Computed properties of La2Co2O3S2 (I4/mmm)

La2Co2O3S2 was built from La2Fe2O3S2 (I4/mmm) by replacing Fe by Co.

r2SCAN: meta-GGA DFT (our DFT code), gave the structure
PBEsol: plane-wave DFT (our DFT code), relaxed for itself
rev-vdW-DF2+SOC: plane-wave DFT (VASP), at the r2SCAN geometry

Computing times, on virtual CPUs of a shared AMD EPYC server
Method | k-points | One run
r2SCAN (our DFT code) | 8×8×8 | 1.8 min on 1 CPU
PBEsol (our DFT code) | 8×8×8 | 79 s on 1 CPU
rev-vdW-DF2+SOC (VASP) | 8×8×8 | not given
mBEEF (VASP) | 8×8×8 | not given
r2SCAN+rVV10 (our DFT code) | 8×8×8 | 1.7 min on 2 CPUs
HSE06 (our DFT code) | 8×8×8 | 45 s on 16 CPUs
PBEsol+DMFT (w2dynamics) | 10×10×10 | not given
One run is the wall time to compute the 9-atom cell from scratch, at fixed geometry with those k-points, plus any analysis of its bands, orbitals and charges, which differs between methods. DMFT's k-points and times are for primitive cells, which can have fewer atoms, and one run covers its bands and all the iterations of its loop.

r2SCAN tends to overstate a metal's moments. The formation energy's elemental references include the S8 molecule. Bulk La2Co2O3S2 was computed with parallel spins. At its relaxed geometry under PBEsol, the lower of two antiparallel starts ends about 65 meV per magnetic atom lower, so the moment, gap and stability given are not the ground state's.

Property | r2SCAN | PBEsol | rev-vdW-DF2+SOC
Formation energy (eV/atom) | −2.243 | −1.961 | n/a
Spin moment per atom (μB) | 0.67 | 0.58 | 0.62
Volume per atom (Å³) | 15.84 | 14.91 | n/a
Bulk modulus (GPa) | n/a | 86 | n/a

It has no band gap in r2SCAN, and the states at the Fermi level are mainly Co d. Dynamical mean-field theory (PBEsol+DMFT in w2dynamics; U = 8.1 eV and J = 0.88 eV on Co d; a static U of 8 eV on O p and 3 eV on S p; no 4f states) describes the paramagnet at 600 K. Such results depend on U and J, and a gap is typically 0.6 eV off. The paramagnet is an insulator, whose states are 68% Co d just below the gap and 76% just above. It has a gap of about 3.2 eV and unscreened d moments of up to 2.8 μB.

At 0 K, r2SCAN finds no imaginary vibration at the zone centre, though the machine-learned potential PET-OMat-S finds it unstable, with imaginary vibration in a supercell of 36 atoms (down to 89i cm⁻¹).

data_La2Co2O3S2
_symmetry_space_group_name_H-M 'I4/mmm'
_symmetry_Int_Tables_number 139
_cell_length_a 3.983
_cell_length_b 3.983
_cell_length_c 17.976
_cell_angle_alpha 90
_cell_angle_beta 90
_cell_angle_gamma 90
loop_
_atom_site_label
_atom_site_fract_x
_atom_site_fract_y
_atom_site_fract_z
O1 0 0 0
O2 0 0.5 0.25
S1 0 0 0.4086
Co1 0 0.5 0
La1 0 0 0.1796